Crystal record: Cs2RbWF6 (Fm-3m)

Cs2RbWF6 was derived from Cs2NaWF6 (Fm-3m) by replacing Na by Rb.

Method
Structure relaxed by r2SCAN in our DFT code. Relaxed separately: PBEsol (our DFT code), r2SCAN+D3(BJ)+SOC (our DFT code) and the machine-learned potential PET-MAD-S 1.6.

Computing times, on virtual CPUs of a shared Intel Xeon server
Method | k-points | One run
r2SCAN (our DFT code) | 6×6×6 | 83 s on 1 CPU
PBEsol (our DFT code) | 6×6×6 | 33 s on 1 CPU
r2SCAN-L (VASP) | 6×6×6 | not given
r2SCAN+D3(BJ)+SOC (our DFT code) | 6×6×6 | 2.7 min on 1 CPU
PET-MAD-S 1.6 | n/a | 1.5 s on 1 CPU
One run is the wall time to compute the 10-atom cell from scratch, at fixed geometry with those k-points, plus any analysis of its bands, orbitals and charges, which differs between methods.

The density of states is a broadened average over interpolated bands, and can be 20% or more from the value at the Fermi level itself.

Properties
Method | Formation energy (eV/atom) | Volume per atom (Å³) | Density of states at E_F (states/eV per atom) | Highest phonon at Γ (cm⁻¹)
r2SCAN | −2.559 | 20.68 | 1.63 | 537
PBEsol | −2.352 | 20.32 | 1.61 | 529
r2SCAN+D3(BJ)+SOC | −2.613 | 20.46 | 1.08 | n/a
PET-MAD-S 1.6 | −2.614 | 20.51 | n/a | 522

It has no band gap in r2SCAN, and the states at the Fermi level are mainly W d. The hybrid HSE06 in our DFT code has no result, as its electronic state failed the program's own checks. The hybrid HSE06 in the program VASP has no result, as it failed a test of convergence.

Stability
At 0 K, r2SCAN finds it unstable, with imaginary vibration at the zone centre (down to 86i cm⁻¹).

Structure
The crystal is cubic, Fm-3m (No. 225), with a = 9.388 Å. Its sites are F 24e (0, 0, 0.281); Rb 4a (0, 0, 0); Cs 8c (1/4, 1/4, 1/4); W 4b (0, 0, 1/2).